Relaxed structures: KBe4As3

In KBe4As3, every K atom was replaced by Na or Rb. Each began in the structure of KBe4As3, and the atoms and the lattice relaxed within its symmetry.

KBe4As3 (P4/mmm), relaxed in GAM (VASP):
{"group": "P4/mmm", "cell": {"a": 3.747, "c": 10.105}, "sites": [["As", "1b", 0, 0, 0.5], ["As", "2h", 0.5, 0.5, 0.2249], ["Be", "4i", 0, 0.5, 0.3545], ["K", "1a", 0, 0, 0]]}

NaBe4As3 (P4/mmm), relaxed in GAM (VASP):
{"group": "P4/mmm", "cell": {"a": 3.704, "c": 9.705}, "sites": [["As", "1b", 0, 0, 0.5], ["As", "2h", 0.5, 0.5, 0.21], ["Be", "4i", 0, 0.5, 0.3474], ["Na", "1a", 0, 0, 0]]}

RbBe4As3 (P4/mmm), relaxed in GAM (VASP):
{"group": "P4/mmm", "cell": {"a": 3.767, "c": 10.362}, "sites": [["As", "1b", 0, 0, 0.5], ["As", "2h", 0.5, 0.5, 0.2333], ["Be", "4i", 0, 0.5, 0.3587], ["Rb", "1a", 0, 0, 0]]}

RbBe4As3 (P4/mmm), held on the lattice of KBe4As3, relaxed in GAM (VASP):
{"group": "P4/mmm", "cell": {"a": 3.747, "c": 10.105}, "sites": [["As", "1b", 0, 0, 0.5], ["As", "2h", 0.5, 0.5, 0.2287], ["Be", "4i", 0, 0.5, 0.3567], ["Rb", "1a", 0, 0, 0]]}
